Relaxed structures: In2O3

Films of In2O3 with (010) faces were cut to different thicknesses. Each has the bulk's composition, and bare surfaces. The in-plane lattice was held at the bulk's, and all atoms relaxed.

The (010) surface of In2O3 (Pbcn), 5.6 Å film, relaxed in PBE (VASP):
20
Lattice="5.6849 0 0 0 8.0861 0 0 0 18.1121" pbc="T T F"
O 4.264 4.043 6.634
O 5.048 1.16 6.969
O 3.479 6.926 6.969
In 3.072 0.9 7.687
In 5.672 3.056 7.71
In 2.855 5.03 7.71
In 5.455 7.186 7.687
O 2.093 2.805 8.232
O 0.749 5.281 8.232
O 1.421 0 8.68
O 4.264 0 9.432
O 4.935 2.805 9.88
O 3.592 5.281 9.88
In 0.23 0.9 10.425
In 2.83 3.056 10.402
In 0.013 5.03 10.402
In 2.612 7.186 10.425
O 2.206 1.16 11.143
O 0.637 6.926 11.143
O 1.421 4.043 11.478

The (010) surface of In2O3 (Pbcn), 8.4 Å film, relaxed in PBE (VASP):
30
Lattice="5.6849 0 0 0 8.0861 0 0 0 20.9006" pbc="T T F"
O 4.264 4.043 6.524
O 5.063 1.131 6.969
O 3.464 6.955 6.969
In 0.005 3.062 7.607
In 2.837 5.024 7.607
In 3.06 0.879 7.726
In 5.467 7.208 7.726
O 2.132 2.802 8.229
O 0.71 5.284 8.229
O 1.421 0 8.834
O 4.264 0 9.461
O 5.044 2.817 9.691
O 3.483 5.269 9.691
In 2.993 3.103 10.389
In 5.535 4.983 10.389
In 0.15 0.94 10.512
In 2.692 7.146 10.512
O 2.202 1.226 11.21
O 0.64 6.86 11.21
O 1.421 4.043 11.44
O 4.264 4.043 12.067
O 4.975 1.241 12.672
O 3.553 6.845 12.672
In 0.217 3.164 13.175
In 2.625 4.922 13.175
In 2.848 0.981 13.293
In 5.679 7.105 13.293
O 2.221 2.912 13.932
O 0.622 5.175 13.932
O 1.421 0 14.377

The (010) surface of In2O3 (Pbcn), 11.2 Å film, relaxed in PBE (VASP):
40
Lattice="5.6849 0 0 0 8.0861 0 0 0 23.6891" pbc="T T F"
O 4.264 4.043 6.504
O 5.076 1.133 6.96
O 3.451 6.953 6.96
In 0.004 3.072 7.599
In 2.839 5.014 7.599
In 3.071 0.889 7.72
In 5.456 7.197 7.72
O 2.129 2.802 8.235
O 0.714 5.284 8.235
O 1.421 0 8.826
O 4.264 0 9.423
O 5.05 2.851 9.685
O 3.477 5.235 9.685
In 2.978 3.134 10.419
In 5.55 4.953 10.419
In 0.173 0.957 10.456
In 2.669 7.129 10.456
O 2.244 1.243 11.207
O 0.598 6.843 11.207
O 1.421 4.043 11.572
O 4.264 4.043 12.117
O 5.087 1.243 12.482
O 3.441 6.843 12.482
In 3.016 0.957 13.233
In 5.512 7.129 13.233
In 0.135 3.134 13.27
In 2.707 4.953 13.27
O 2.208 2.851 14.004
O 0.635 5.235 14.004
O 1.421 0 14.266
O 4.264 0 14.863
O 4.971 2.802 15.454
O 3.556 5.284 15.454
In 0.228 0.889 15.969
In 2.614 7.197 15.969
In 2.846 3.072 16.09
In 5.681 5.014 16.09
O 2.234 1.133 16.729
O 0.609 6.953 16.729
O 1.421 4.043 17.185
